Relaxed structures: Cs2GeF6

In Cs2GeF6, every Ge atom was replaced by Si or Pb. Each began in the structure of Cs2GeF6, and the atoms and the lattice relaxed within its symmetry.

Cs2GeF6 (Fm-3m), relaxed in PBE+D3(BJ) (ABINIT):
{"group": "Fm-3m", "cell": {"a": 9.086}, "sites": [["Cs", "8c", 0.25, 0.25, 0.25], ["F", "24e", 0, 0, 0.2024], ["Ge", "4a", 0, 0, 0]]}

Cs2GeF6 (Fm-3m), relaxed in PBE+D3 (SIESTA):
{"group": "Fm-3m", "cell": {"a": 9.033}, "sites": [["Cs", "8c", 0.25, 0.25, 0.25], ["F", "24e", 0, 0, 0.2057], ["Ge", "4a", 0, 0, 0]]}

Cs2SiF6 (Fm-3m), relaxed in PBE (VASP):
{"group": "Fm-3m", "cell": {"a": 9.063}, "sites": [["Cs", "8c", 0.25, 0.25, 0.25], ["F", "24e", 0, 0, 0.1903], ["Si", "4a", 0, 0, 0]]}

Cs2SiF6 (Fm-3m), relaxed in PBE+D3(BJ) (ABINIT):
{"group": "Fm-3m", "cell": {"a": 8.969}, "sites": [["Cs", "8c", 0.25, 0.25, 0.25], ["F", "24e", 0, 0, 0.1913], ["Si", "4a", 0, 0, 0]]}

Cs2SiF6 (Fm-3m), relaxed in PBE+D3 (SIESTA):
{"group": "Fm-3m", "cell": {"a": 8.881}, "sites": [["Cs", "8c", 0.25, 0.25, 0.25], ["F", "24e", 0, 0, 0.1958], ["Si", "4a", 0, 0, 0]]}

Cs2PbF6 (Fm-3m), unstable to distortion according to a learned potential, relaxed in PBE+D3(BJ) (ABINIT):
{"group": "Fm-3m", "cell": {"a": 9.356}, "sites": [["Cs", "8c", 0.25, 0.25, 0.25], ["F", "24e", 0, 0, 0.2251], ["Pb", "4a", 0, 0, 0]]}

Cs2PbF6 (Fm-3m), unstable to distortion according to a learned potential, relaxed in PBE+D3 (SIESTA):
{"group": "Fm-3m", "cell": {"a": 9.238}, "sites": [["Cs", "8c", 0.25, 0.25, 0.25], ["F", "24e", 0, 0, 0.2308], ["Pb", "4a", 0, 0, 0]]}

Cs2PbF6 (Fm-3m), held on the lattice of Cs2GeF6, relaxed in PBE (VASP):
{"group": "Fm-3m", "cell": {"a": 9.178}, "sites": [["Cs", "8c", 0.25, 0.25, 0.25], ["F", "24e", 0, 0, 0.2291], ["Pb", "4a", 0, 0, 0]]}

Cs2PbF6 (Fm-3m), held on the lattice of Cs2GeF6, relaxed in PBE+D3(BJ) (ABINIT):
{"group": "Fm-3m", "cell": {"a": 9.085}, "sites": [["Cs", "8c", 0.25, 0.25, 0.25], ["F", "24e", 0, 0, 0.2313], ["Pb", "4a", 0, 0, 0]]}

Cs2PbF6 (Fm-3m), held on the lattice of Cs2GeF6, relaxed in PBE+D3 (SIESTA):
{"group": "Fm-3m", "cell": {"a": 9.033}, "sites": [["Cs", "8c", 0.25, 0.25, 0.25], ["F", "24e", 0, 0, 0.2356], ["Pb", "4a", 0, 0, 0]]}
